Relaxed structures: MnGe4

In MnGe4, every Ge atom was replaced by Si, Sn or Pb. Each began in the structure of MnGe4, and the atoms and the lattice relaxed within its symmetry.

MnGe4 (Im-3m), spin-polarized, relaxed in PBEsol (our DFT code):
{"group": "Im-3m", "cell": {"a": 5.624}, "sites": [["Ge", "8c", 0.25, 0.25, 0.25], ["Mn", "2a", 0, 0, 0]]}

MnGe4 (Im-3m), spin-polarized, relaxed in LDA (VASP):
{"group": "Im-3m", "cell": {"a": 5.564}, "sites": [["Ge", "8c", 0.25, 0.25, 0.25], ["Mn", "2a", 0, 0, 0]]}

MnGe4 (Im-3m), spin-polarized, relaxed in OFR2 (VASP):
{"group": "Im-3m", "cell": {"a": 5.636}, "sites": [["Ge", "8c", 0.25, 0.25, 0.25], ["Mn", "2a", 0, 0, 0]]}

MnSi4 (Im-3m), spin-polarized, unstable to distortion according to a learned potential, relaxed in PBEsol (our DFT code):
{"group": "Im-3m", "cell": {"a": 5.248}, "sites": [["Mn", "2a", 0, 0, 0], ["Si", "8c", 0.25, 0.25, 0.25]]}

MnSi4 (Im-3m), spin-polarized, unstable to distortion according to a learned potential, relaxed in r2SCAN (our DFT code) (doubtful):
{"group": "Im-3m", "cell": {"a": 5.289}, "sites": [["Mn", "2a", 0, 0, 0], ["Si", "8c", 0.25, 0.25, 0.25]]}

MnSi4 (Im-3m), spin-polarized, unstable to distortion according to a learned potential, relaxed in OFR2 (VASP):
{"group": "Im-3m", "cell": {"a": 5.269}, "sites": [["Mn", "2a", 0, 0, 0], ["Si", "8c", 0.25, 0.25, 0.25]]}

MnSi4 (Im-3m), spin-polarized, unstable to distortion according to a learned potential, relaxed in HSE06 (our DFT code) (doubtful):
{"group": "Im-3m", "cell": {"a": 5.355}, "sites": [["Mn", "2a", 0, 0, 0], ["Si", "8c", 0.25, 0.25, 0.25]]}

MnSi4 (Im-3m), spin-polarized, unstable to distortion according to a learned potential, relaxed in LDA (CP2K):
{"group": "Im-3m", "cell": {"a": 5.214}, "sites": [["Mn", "2a", 0, 0, 0], ["Si", "8c", 0.25, 0.25, 0.25]]}

MnSn4 (Im-3m), spin-polarized, relaxed in r2SCAN (our DFT code):
{"group": "Im-3m", "cell": {"a": 6.373}, "sites": [["Mn", "2a", 0, 0, 0], ["Sn", "8c", 0.25, 0.25, 0.25]]}

MnSn4 (Im-3m), spin-polarized, relaxed in HSE06 (our DFT code):
{"group": "Im-3m", "cell": {"a": 6.411}, "sites": [["Mn", "2a", 0, 0, 0], ["Sn", "8c", 0.25, 0.25, 0.25]]}

MnSn4 (Im-3m), spin-polarized, relaxed in LDA (CP2K):
{"group": "Im-3m", "cell": {"a": 6.201}, "sites": [["Mn", "2a", 0, 0, 0], ["Sn", "8c", 0.25, 0.25, 0.25]]}

MnPb4 (Im-3m), spin-polarized, unstable to distortion according to a learned potential, relaxed in LDA (VASP):
{"group": "Im-3m", "cell": {"a": 6.484}, "sites": [["Mn", "2a", 0, 0, 0], ["Pb", "8c", 0.25, 0.25, 0.25]]}

MnPb4 (Im-3m), spin-polarized, unstable to distortion according to a learned potential, relaxed in r2SCAN (our DFT code):
{"group": "Im-3m", "cell": {"a": 6.69}, "sites": [["Mn", "2a", 0, 0, 0], ["Pb", "8c", 0.25, 0.25, 0.25]]}

MnPb4 (Im-3m), spin-polarized, unstable to distortion according to a learned potential, relaxed in HSE06 (our DFT code):
{"group": "Im-3m", "cell": {"a": 6.73}, "sites": [["Mn", "2a", 0, 0, 0], ["Pb", "8c", 0.25, 0.25, 0.25]]}

MnSi4 (Im-3m), held on the lattice of MnGe4, spin-polarized, relaxed in PBEsol (our DFT code):
{"group": "Im-3m", "cell": {"a": 5.624}, "sites": [["Mn", "2a", 0, 0, 0], ["Si", "8c", 0.25, 0.25, 0.25]]}

MnSi4 (Im-3m), held on the lattice of MnGe4, spin-polarized, relaxed in r2SCAN (our DFT code) (doubtful):
{"group": "Im-3m", "cell": {"a": 5.728}, "sites": [["Mn", "2a", 0, 0, 0], ["Si", "8c", 0.25, 0.25, 0.25]]}

MnSi4 (Im-3m), held on the lattice of MnGe4, spin-polarized, relaxed in OFR2 (VASP):
{"group": "Im-3m", "cell": {"a": 5.636}, "sites": [["Mn", "2a", 0, 0, 0], ["Si", "8c", 0.25, 0.25, 0.25]]}

MnSi4 (Im-3m), held on the lattice of MnGe4, spin-polarized, relaxed in HSE06 (our DFT code) (doubtful):
{"group": "Im-3m", "cell": {"a": 5.778}, "sites": [["Mn", "2a", 0, 0, 0], ["Si", "8c", 0.25, 0.25, 0.25]]}

MnSi4 (Im-3m), held on the lattice of MnGe4, spin-polarized, relaxed in LDA (CP2K):
{"group": "Im-3m", "cell": {"a": 5.578}, "sites": [["Mn", "2a", 0, 0, 0], ["Si", "8c", 0.25, 0.25, 0.25]]}
